Crystal record: TaNb2Al9 (C2/m)

The starting structure is that of NbAl3 (I4/mmm), with 1/3 of the Nb replaced by Ta in one ordered arrangement.

The geometry is from r2SCAN (VASP, 450 eV cutoff) under symmetry constraints. Values from PBEsol (Quantum ESPRESSO) and the machine-learned potential PET-OMat-S follow a separate relaxation.

Computing times, on virtual CPUs of a shared Intel Xeon server
Method | k-points | One run
r2SCAN (VASP) | 9×9×3 | not given
r2SCAN (GPAW) | 9×9×3 | 3.9 min on 8 CPUs
PBEsol (Quantum ESPRESSO) | 9×9×3 | not given
TASK (VASP) | 9×9×3 | not given
PET-OMat-S | n/a | under 1 s on 1 CPU
One run is the wall time to compute the 12-atom cell from scratch, at fixed geometry with those k-points, plus any analysis of its bands, orbitals and charges, which differs between methods.

The density of states is a broadened average over interpolated bands, and can be 20% or more from the value at the Fermi level itself.

The crystal is monoclinic (C2/m). Its primitive cell in extended XYZ format, in Å:
12
Lattice="4.6823 -1.9156 -0.0069 4.6823 1.9156 -0.0069 -4.6869 0 10.4953" pbc="T T T"
Al 2.339 0 5.241
Al 3.511 0 7.866
Al -0.392 0 6.118
Al 3.904 0 1.749
Al 5.07 0 4.364
Al 1.166 0 2.616
Al 0.774 0 8.733
Al 6.631 0 0.859
Al -1.954 0 9.622
Nb -3.121 0 6.996
Nb 7.799 0 3.485
Ta 0 0 0

Formation energy (eV/atom): r2SCAN gives −0.451, PBEsol gives −0.397, PET-OMat-S gives −0.387
Volume per atom (Å³): r2SCAN gives 15.68, PBEsol gives 15.60, PET-OMat-S gives 16.02
Bulk modulus (GPa): PET-OMat-S gives 125
Density of states within 0.4 eV of E_F (states/eV per atom): r2SCAN gives 0.16, PBEsol gives 0.18

It has no band gap in r2SCAN, and the states at the Fermi level are mainly Nb d and Ta d.

At 0 K, PET-OMat-S finds no imaginary vibration in a supercell of 48 atoms.